Ge2SeTe (I-42d)

Ge2SeTe was modelled from Cd2SeTe (I-42d) by replacing Cd by Ge.

The geometry is from r2SCAN (our DFT code, 500 eV cutoff) under symmetry constraints. Values from PBEsol (our DFT code) and the machine-learned potential PET-OMat-S follow a separate relaxation.

Computing times, on virtual CPUs of a shared AMD EPYC server
Method | k-points | One run
r2SCAN (our DFT code) | 8×8×8 | 2.9 min on 1 CPU
PBEsol (our DFT code) | 8×8×8 | 91 s on 1 CPU
r2SCAN+SOC (our DFT code) | 8×8×8 | 3.5 min on 2 CPUs
MGGAC (VASP) | 8×8×8 | not given
HSE06 (VASP) | 5×5×5 | not given
PET-OMat-S | n/a | 1 s on 1 CPU
One run is the wall time to compute the 8-atom cell from scratch, at fixed geometry with those k-points, plus any analysis of its bands, orbitals and charges, which differs between methods.

The cell's proportions changed by 41% as it relaxed. A machine-learned potential finds that this structure, once disturbed, distorts and gains at least 146 meV per atom. The density of states is a broadened average over interpolated bands, and can be 20% or more from the value at the Fermi level itself.

Method | Formation energy (eV/atom) | Volume per atom (Å³) | Density of states at E_F (states/eV per atom) | Highest phonon at Γ (cm⁻¹)
r2SCAN | 0.198 | 30.31 | 0.42 | 170
PBEsol | 0.136 | 28.72 | 0.44 | 182
PET-OMat-S | 0.072 | 33.03 | n/a | 159

It has no band gap in r2SCAN. The hybrid HSE06 in our DFT code has no result, as it relaxes the crystal to another structure.

A sample of this composition has been made, with a cell that fits R3m (Shekhawat et al., 2021).

The polar vibrations of monochalcogenides of Ge, Sn or Pb are sensitive to the pseudopotential, the basis and, with a narrow gap or none, the k-mesh. Under one functional, two programs can differ on them by tens of cm⁻¹, and even on whether the cell is stable, so a difference between methods needn't come from the functional. At 0 K, r2SCAN finds it unstable, with imaginary vibration at the zone centre (down to 92i cm⁻¹). In r2SCAN it is unstable against its elements.

{"space_group": "I-42d (No. 122)", "abc_angstrom": [5.629, 5.629, 15.308], "angles": [90, 90, 90], "sites": [["Se", "4b", 0, 0, 0.5], ["Ge", "8d", 0.25, 0.2151, 0.375], ["Te", "4a", 0, 0, 0]]}